Magnetic moments of EuCdZn10 (I41/amd)

The starting structure is that of PrZn11 (I41/amd), with Pr replaced by Eu, and the Zn on one of its sites replaced by Cd.

VASP relaxed the atoms and the lattice in PBE+U, with PBE PAW potentials (Zn, Cd, Eu), a 520 eV cutoff, Gaussian smearing of 0.1 eV, U = 6 eV on Eu f and 5×5×5 k-points along the computed cell's own vectors. The spins are collinear and spin–orbit coupling is left out, so no moment has an orbital part. An atom's moment is the part within a sphere round it, so the atoms' moments needn't add up to the cell's. In a test, a search of spin orders like the one below ended with antiparallel spins for three in four known antiferromagnets, and with parallel ones for seven in eight ferromagnets.

Computing times, on virtual CPUs of a shared Intel Xeon server
Method | k-points | Work | Runs | Total CPU time
PBE+U (VASP) | 5×5×5 | 1 cell of 24 atoms, relaxed | 5 | 10 h
A total includes any relaxation, mostly from another method's geometry, and further runs for band edges, spin states, other properties or references, whose cells and meshes can differ.

The PBE+U formation energy is against the pure elements, each relaxed by the same method, and has no fitted corrections. In a test on known compounds, such values lay typically 0.05 eV per atom from measured enthalpies, and over 0.18 in one case of ten. It doesn't show whether the crystal is stable against other compounds.

The crystal is tetragonal (I41/amd). Its 24-atom cell in extended XYZ format, in Å:
24
Lattice="-5.4303 5.4303 3.477 5.4303 -5.4303 3.477 5.4303 5.4303 -3.477" pbc="T T T"
Zn 3.156 -1.328 3.848
Zn 0 8.145 0.869
Zn 4.102 2.274 -0.371
Zn 2.274 4.102 0.371
Zn -1.328 3.156 3.107
Zn 8.587 1.328 1.368
Zn 2.274 6.759 0.371
Zn 8.587 -1.328 1.368
Zn 4.102 -3.156 2.109
Zn 2.715 5.43 2.608
Zn 2.274 1.328 1.368
Zn 6.759 -3.156 2.109
Zn 3.156 1.328 3.848
Zn 1.328 3.156 3.107
Zn 4.102 3.156 2.109
Zn 2.274 -1.328 1.368
Zn 6.759 3.156 2.109
Zn 6.759 2.274 -0.371
Zn -2.715 5.43 2.608
Zn 0 2.715 0.869
Cd 0 5.43 1.739
Cd 0 0 0
Eu 0 0 3.477
Eu 5.43 0 1.739

Spin moments in μB, in the same order of atoms:
PBE+U: 0.00 0.00 0.00 0.00 0.00 0.00 0.00 0.00 0.00 0.00 0.00 0.00 0.00 0.00 0.00 0.00 0.00 0.00 0.00 0.00 0.00 0.00 6.73 −6.73

Property | Method and value
Net spin moment of the 24-atom cell | PBE+U gives 0.00 μB
Formation energy | PBE+U gives −0.186 eV/atom
Volume | PBE+U gives 17.09 Å³ per atom

In PBE+U the state given has antiparallel spins that cancel, and no gap or one of under 0.1 eV. Its spins started with sizes of 7 μB on Eu. The crystal was first relaxed from a start with parallel spins, and one other pattern of signs was then tried at that geometry. That lay 1 meV per atom of Eu below the first state, so it was relaxed in its turn and is the one given. The first had parallel spins, with a net moment of 14.09 μB for this cell. So small a difference leaves the true order open. The relaxation kept the symmetry of the atoms and their starting spins. Any distortions of under 0.02 Å were then averaged out.